Relaxed structures: Sc2Ni5Cu5

In Sc2Ni5Cu5, one Sc atom in 4 (next to 10 Cu and 8 Ni) was replaced by Ti, La or Hf. All runs used one cell of 24 atoms, in which the atoms and the lattice relaxed.

Sc2Ni5Cu5 (Pmmm), relaxed in r2SCAN:
{"group": "Pmmm", "cell": {"a": 3.939, "b": 4.79, "c": 8.269}, "sites": [["Cu", "1f", 0.5, 0.5, 0], ["Cu", "2q", 0, 0, 0.333], ["Cu", "2r", 0, 0.5, 0.1699], ["Ni", "1d", 0.5, 0, 0.5], ["Ni", "4v", 0.5, 0.2499, 0.2521], ["Sc", "1a", 0, 0, 0], ["Sc", "1g", 0, 0.5, 0.5]]}

Sc2Ni5Cu5 (Pmmm), relaxed in PBEsol:
{"group": "Pmmm", "cell": {"a": 3.926, "b": 4.77, "c": 8.235}, "sites": [["Cu", "1f", 0.5, 0.5, 0], ["Cu", "2q", 0, 0, 0.333], ["Cu", "2r", 0, 0.5, 0.1697], ["Ni", "1d", 0.5, 0, 0.5], ["Ni", "4v", 0.5, 0.2499, 0.2519], ["Sc", "1a", 0, 0, 0], ["Sc", "1g", 0, 0.5, 0.5]]}

Sc2Ni5Cu5 (Pmmm), relaxed in r2SCAN+SOC:
{"group": "Pmmm", "cell": {"a": 3.939, "b": 4.79, "c": 8.27}, "sites": [["Cu", "1f", 0.5, 0.5, 0], ["Cu", "2q", 0, 0, 0.333], ["Cu", "2r", 0, 0.5, 0.1699], ["Ni", "1d", 0.5, 0, 0.5], ["Ni", "4v", 0.5, 0.2499, 0.2521], ["Sc", "1a", 0, 0, 0], ["Sc", "1g", 0, 0.5, 0.5]]}

Ti substituting for Sc (next to 10 Cu and 8 Ni) in Sc2Ni5Cu5 (Pmmm), 1 in 4, relaxed in r2SCAN:
{"group": "Fmmm", "cell": {"a": 7.871, "b": 9.537, "c": 16.442}, "sites": [["Cu", "8e", 0.25, 0.25, 0], ["Cu", "8i", 0, 0, 0.1638], ["Cu", "8i", 0, 0, 0.3331], ["Cu", "16m", 0, 0.2453, 0.0835], ["Ni", "8d", 0.25, 0, 0.25], ["Ni", "32p", 0.2487, 0.124, 0.3753], ["Sc", "4b", 0, 0, 0.5], ["Sc", "8c", 0, 0.25, 0.25], ["Ti", "4a", 0, 0, 0]]}

Ti substituting for Sc (next to 10 Cu and 8 Ni) in Sc2Ni5Cu5 (Pmmm), 1 in 4, relaxed in PBEsol:
{"group": "Fmmm", "cell": {"a": 7.846, "b": 9.5, "c": 16.38}, "sites": [["Cu", "8e", 0.25, 0.25, 0], ["Cu", "8i", 0, 0, 0.1639], ["Cu", "8i", 0, 0, 0.3331], ["Cu", "16m", 0, 0.2455, 0.0835], ["Ni", "8d", 0.25, 0, 0.25], ["Ni", "32p", 0.2487, 0.1241, 0.3753], ["Sc", "4b", 0, 0, 0.5], ["Sc", "8c", 0, 0.25, 0.25], ["Ti", "4a", 0, 0, 0]]}

Ti substituting for Sc (next to 10 Cu and 8 Ni) in Sc2Ni5Cu5 (Pmmm), 1 in 4, relaxed in r2SCAN+SOC:
{"group": "Fmmm", "cell": {"a": 7.871, "b": 9.538, "c": 16.443}, "sites": [["Cu", "8e", 0.25, 0.25, 0], ["Cu", "8i", 0, 0, 0.1638], ["Cu", "8i", 0, 0, 0.3331], ["Cu", "16m", 0, 0.2453, 0.0835], ["Ni", "8d", 0.25, 0, 0.25], ["Ni", "32p", 0.2487, 0.124, 0.3753], ["Sc", "4b", 0, 0, 0.5], ["Sc", "8c", 0, 0.25, 0.25], ["Ti", "4a", 0, 0, 0]]}

La substituting for Sc (next to 10 Cu and 8 Ni) in Sc2Ni5Cu5 (Pmmm), 1 in 4, relaxed in r2SCAN:
{"group": "Fmmm", "cell": {"a": 7.876, "b": 9.73, "c": 16.794}, "sites": [["Cu", "8e", 0.25, 0.25, 0], ["Cu", "8i", 0, 0, 0.173], ["Cu", "8i", 0, 0, 0.3343], ["Cu", "16m", 0, 0.2384, 0.412], ["La", "4a", 0, 0, 0], ["Ni", "8d", 0.25, 0, 0.25], ["Ni", "32p", 0.2469, 0.127, 0.129], ["Sc", "4b", 0, 0, 0.5], ["Sc", "8c", 0, 0.25, 0.25]]}

La substituting for Sc (next to 10 Cu and 8 Ni) in Sc2Ni5Cu5 (Pmmm), 1 in 4, relaxed in PBEsol:
{"group": "Fmmm", "cell": {"a": 7.848, "b": 9.68, "c": 16.707}, "sites": [["Cu", "8e", 0.25, 0.25, 0], ["Cu", "8i", 0, 0, 0.1727], ["Cu", "8i", 0, 0, 0.3343], ["Cu", "16m", 0, 0.2389, 0.4123], ["La", "4a", 0, 0, 0], ["Ni", "8d", 0.25, 0, 0.25], ["Ni", "32p", 0.2468, 0.1267, 0.1286], ["Sc", "4b", 0, 0, 0.5], ["Sc", "8c", 0, 0.25, 0.25]]}

La substituting for Sc (next to 10 Cu and 8 Ni) in Sc2Ni5Cu5 (Pmmm), 1 in 4, relaxed in r2SCAN+SOC:
{"group": "Fmmm", "cell": {"a": 7.876, "b": 9.731, "c": 16.794}, "sites": [["Cu", "8e", 0.25, 0.25, 0], ["Cu", "8i", 0, 0, 0.173], ["Cu", "8i", 0, 0, 0.3343], ["Cu", "16m", 0, 0.2384, 0.4121], ["La", "4a", 0, 0, 0], ["Ni", "8d", 0.25, 0, 0.25], ["Ni", "32p", 0.2469, 0.127, 0.129], ["Sc", "4b", 0, 0, 0.5], ["Sc", "8c", 0, 0.25, 0.25]]}

Hf substituting for Sc (next to 10 Cu and 8 Ni) in Sc2Ni5Cu5 (Pmmm), 1 in 4, relaxed in r2SCAN:
{"group": "Fmm2", "cell": {"a": 9.586, "b": 16.499, "c": 7.9}, "sites": [["Cu", "8c", 0, 0.1665, 0.9909], ["Cu", "8c", 0, 0.1669, 0.4911], ["Cu", "8d", 0.2445, 0, 0.7433], ["Cu", "16e", 0.2488, 0.085, 0.9912], ["Hf", "4a", 0, 0, 0.0429], ["Ni", "8c", 0, 0.2488, 0.2421], ["Ni", "16e", 0.1228, 0.1222, 0.2419], ["Ni", "16e", 0.1241, 0.1263, 0.7419], ["Sc", "4a", 0, 0, 0.515], ["Sc", "8b", 0.25, 0.25, 0.0421]]}

Hf substituting for Sc (next to 10 Cu and 8 Ni) in Sc2Ni5Cu5 (Pmmm), 1 in 4, relaxed in PBEsol:
{"group": "Fmm2", "cell": {"a": 9.548, "b": 16.443, "c": 7.862}, "sites": [["Cu", "8c", 0, 0.1666, 0.9919], ["Cu", "8c", 0, 0.1667, 0.4921], ["Cu", "8d", 0.2447, 0, 0.7438], ["Cu", "16e", 0.2493, 0.0849, 0.9922], ["Hf", "4a", 0, 0, 0.0388], ["Ni", "8c", 0, 0.2489, 0.2428], ["Ni", "16e", 0.123, 0.1224, 0.2423], ["Ni", "16e", 0.1244, 0.1264, 0.7429], ["Sc", "4a", 0, 0, 0.5141], ["Sc", "8b", 0.25, 0.25, 0.0365]]}

Hf substituting for Sc (next to 10 Cu and 8 Ni) in Sc2Ni5Cu5 (Pmmm), 1 in 4, relaxed in r2SCAN+SOC:
{"group": "Fmm2", "cell": {"a": 9.586, "b": 16.498, "c": 7.901}, "sites": [["Cu", "8c", 0, 0.1664, 0.9909], ["Cu", "8c", 0, 0.167, 0.4911], ["Cu", "8d", 0.2445, 0, 0.7432], ["Cu", "16e", 0.2486, 0.085, 0.9912], ["Hf", "4a", 0, 0, 0.0442], ["Ni", "8c", 0, 0.2488, 0.242], ["Ni", "16e", 0.1228, 0.1222, 0.2419], ["Ni", "16e", 0.1241, 0.1264, 0.7417], ["Sc", "4a", 0, 0, 0.5152], ["Sc", "8b", 0.25, 0.25, 0.042]]}
